Co2Pd3Ni3Ge8 (Pm)

The starting structure is that of NiGe (Pnma), with 1/4 of the Ni replaced by Co and 3/8 of the Ni replaced by Pd in one ordered arrangement.

Method
PBE: plane-wave DFT (VASP), gave the structure
SevenNet-0: machine-learned potential, relaxed for itself

Computing times, on virtual CPUs of a shared server
Method | k-points | One run
PBE (VASP) | 6×9×3 | 3.7 min on 12 CPUs
r2SCAN (VASP) | 6×9×3 | 8.6 min on 8 CPUs
SevenNet-0 | n/a | under 1 s on 1 CPU
One run is the wall time to compute the 16-atom cell from scratch, at fixed geometry with those k-points, plus any analysis of its bands, orbitals and charges, which differs between methods.

The density of states is a broadened average over interpolated bands, and can be 20% or more from the value at the Fermi level itself. The properties listed below are for a state with no moment on Co or Ni.

Structure
The crystal is monoclinic (Pm). Its primitive cell in extended XYZ format, in Å:
16
Lattice="0 0.0146 5.5899 3.4506 0 0 0 12.1789 -0.0003" pbc="T T T"
Co 1.725 1.92 2.773
Co 0 11.008 0.015
Ni 0 4.222 2.858
Ni 0 4.9 5.581
Ni 1.725 7.96 2.801
Ge 0 0.54 3.787
Ge 1.725 5.479 1.742
Ge 0 2.629 1.175
Ge 1.725 3.592 4.477
Ge 0 6.527 3.757
Ge 1.725 11.731 1.679
Ge 0 8.657 1.072
Ge 1.725 9.663 4.635
Pd 1.725 1.24 5.537
Pd 0 10.298 2.852
Pd 1.725 7.197 5.566

Properties
Method | Formation energy (eV/atom) | Volume per atom (Å³) | Bulk modulus (GPa) | Density of states within 0.4 eV of E_F (states/eV per atom)
PBE | −0.312 | 14.68 | n/a | 0.38
SevenNet-0 | −0.325 | 14.56 | 131 | n/a

It has no band gap in PBE, and the states at the Fermi level are mainly Co d and Ni d.

Stability
At 0 K, SevenNet-0 finds a vibration that is very soft or unstable.